Relaxed structures from a DFT study of InP (F-43m) with Ge on 1.56% of the P sites (3.1×10²⁰ cm⁻³); periodic array of neutral dopants, at the undoped r2SCAN+rVV10 lattice

They can include metastable forms, forms that only their symmetry keeps from distorting, and reference structures, such as a clean host or a free molecule. Many lattices were held, and may come from another functional.

A doped cell (1 Ge, 64 In and 63 P atoms), relaxed in r2SCAN on the undoped crystal's lattice:
128
Lattice="0 11.7714 11.7714 11.7714 0 11.7714 11.7714 11.7714 0" pbc="T T T"
In 5.885 5.885 0
In 8.829 8.829 0
P 1.471 1.471 1.467
P 4.414 4.414 1.47
P 7.357 7.357 1.471
P 10.301 10.301 1.47
In 2.941 0.001 2.94
In 0.001 2.941 2.94
In 5.885 2.946 2.943
In 2.946 5.885 2.943
In 8.829 5.885 2.943
In 5.885 8.829 2.943
In 11.768 8.829 2.943
In 8.829 11.768 2.943
P 4.415 1.471 4.414
P 1.471 4.415 4.414
P 7.358 4.414 4.415
P 4.414 7.358 4.415
P 10.301 7.356 4.415
P 7.356 10.301 4.415
P 13.243 10.299 4.414
P 10.299 13.243 4.414
In 5.889 0.001 5.887
In 2.943 2.943 5.885
In 0.001 5.889 5.887
In 5.885 5.885 5.883
In 8.829 8.829 5.883
In 14.713 8.826 5.887
In 11.771 11.771 5.885
In 8.826 14.713 5.887
P 7.362 1.471 7.357
P 4.415 4.415 7.358
P 10.285 4.429 7.363
P 1.471 7.362 7.357
P 7.357 7.357 7.351
P 13.243 7.353 7.357
P 4.429 10.285 7.363
P 10.299 10.299 7.358
P 16.186 10.299 7.357
P 7.353 13.243 7.357
P 13.243 13.243 7.357
P 10.299 16.186 7.357
In 5.889 2.941 8.827
In 11.759 2.955 8.841
In 2.941 5.889 8.827
In 8.821 5.893 8.827
In 5.893 8.821 8.827
In 11.773 8.826 8.827
In 17.657 8.829 8.832
In 2.955 11.759 8.841
In 8.826 11.773 8.827
In 14.715 11.771 8.829
In 11.771 14.715 8.829
In 8.829 17.657 8.832
P 10.285 1.477 10.315
P 7.357 4.415 10.301
P 13.237 4.429 10.315
P 4.415 7.357 10.301
P 10.299 7.357 10.301
P 16.185 7.356 10.299
P 1.477 10.285 10.315
P 7.357 10.299 10.301
P 13.242 10.299 10.301
P 19.13 10.301 10.299
P 4.429 13.237 10.315
P 10.299 13.242 10.301
P 16.186 13.243 10.301
P 7.356 16.185 10.299
P 13.243 16.186 10.301
P 10.301 19.13 10.299
In 5.885 5.885 11.77
In 11.773 5.893 11.779
In 8.83 8.83 11.77
In 14.717 8.829 11.771
In 5.893 11.773 11.779
In 11.773 11.773 11.774
In 17.657 11.768 11.771
In 8.829 14.717 11.771
In 14.713 14.713 11.774
In 20.592 14.713 11.779
In 11.768 17.657 11.771
In 14.713 20.592 11.779
P 10.299 4.415 13.243
P 7.357 7.357 13.243
P 13.249 7.357 13.243
P 4.415 10.299 13.243
P 10.299 10.299 13.243
P 16.185 10.301 13.244
P 7.357 13.249 13.243
P 13.243 13.243 13.247
P 19.129 13.237 13.243
P 10.301 16.185 13.244
P 16.187 16.187 13.243
P 13.237 19.129 13.243
In 8.83 5.885 14.715
In 5.885 8.83 14.715
In 11.773 8.821 14.707
In 8.821 11.773 14.707
In 14.714 11.772 14.723
In 11.772 14.714 14.723
In 17.665 14.713 14.707
In 14.713 17.665 14.707
P 10.299 7.357 16.185
P 7.357 10.299 16.185
P 13.237 10.285 16.171
P 10.285 13.237 16.171
P 16.201 13.248 16.171
P 13.248 16.201 16.171
P 19.129 16.187 16.185
P 16.187 19.129 16.185
In 11.759 11.759 17.645
In 14.727 14.727 17.645
In 14.714 8.837 17.658
In 17.648 11.772 17.658
In 8.837 14.714 17.658
In 11.772 17.648 17.658
In 17.665 17.665 17.658
In 20.592 20.592 17.658
P 10.285 10.285 19.123
Ge 13.243 13.243 19.129
P 16.201 16.201 19.123
P 19.129 19.129 19.134
In 11.772 8.837 20.6
In 8.837 11.772 20.6
In 17.648 14.714 20.6
In 14.714 17.648 20.6
In 11.772 11.772 23.534
In 14.714 14.714 23.534
